Computed properties of In2AlNP2 (I-4m2)

In2AlNP2 was built from In2AlNAs2 (I-4m2; itself made from InAs by substitution) by replacing As by P.

Method
The geometry is from r2SCAN (our DFT code, 500 eV cutoff) under symmetry constraints. Values from the hybrid HSE06 (our DFT code) and PBEsol (our DFT code) follow a separate relaxation.

Computing times, on virtual CPUs of a shared AMD EPYC server
Method | k-points | One run
r2SCAN (our DFT code) | 9×9×9 | 57 s on 1 CPU
r2SCAN (VASP) | 9×9×9 | not given
PBEsol (our DFT code) | 9×9×9 | 39 s on 1 CPU
r2SCAN+SOC (our DFT code) | 9×9×9 | 3 min on 2 CPUs
SCAN+rVV10 (VASP) | 9×9×9 | not given
HISS (our DFT code) | 9×9×9 | 76 s on 8 CPUs
HSE06 (our DFT code) | 9×9×9 | 55 s on 8 CPUs
One run is the wall time to compute the 6-atom cell from scratch, at fixed geometry with those k-points, plus any analysis of its bands, orbitals and charges, which differs between methods.

The formation energy's elemental references include orthorhombic P. For the thermal conductivity, force constants were fitted to randomly displaced supercells, with k-meshes of their own, for the phonons' Boltzmann equation with three-phonon, four-phonon and isotope scattering. The crystal is perfect, ordered and at its 0 K volume, and conduction and scattering by electrons are left out. With r2SCAN or PBEsol, half of about 90 measured crystals came within a fifth and nine in ten within a factor of 2, not counting the softest and most anharmonic, for which no value is given. Where a gap was too narrow for Born charges, long-range dipole forces are left out, which in tests changed a value by up to about 10%. A random alloy can conduct several times less than an ordered one, and tens of times less if its masses differ widely.

Properties
Method | Band gap (eV) | Formation energy (eV/atom) | Volume per atom (Å³) | Mean lattice thermal conductivity at 300 K (W/(m K))
r2SCAN | 0.38 | −0.305 | 20.29 | 25.8
HSE06 | 0.76 | −0.225 | 20.20 | n/a
PBEsol | 0.00 | −0.168 | 20.11 | 22.5

In r2SCAN the gap is direct; the valence edge is mainly P p. The hybrid HISS in our DFT code disagrees on the band gap, giving 1.20 eV.

Stability
At 0 K, r2SCAN finds no imaginary vibration at the zone centre.

Structure
Tetragonal, I-4m2 (No. 119), with a = 3.864 Å, c = 16.303 Å
N 2b (0, 0, 1/2)
Al 2c (0, 1/2, 1/4)
P 4e (0, 0, 0.1674)
In 4f (1/2, 0, 0.0690)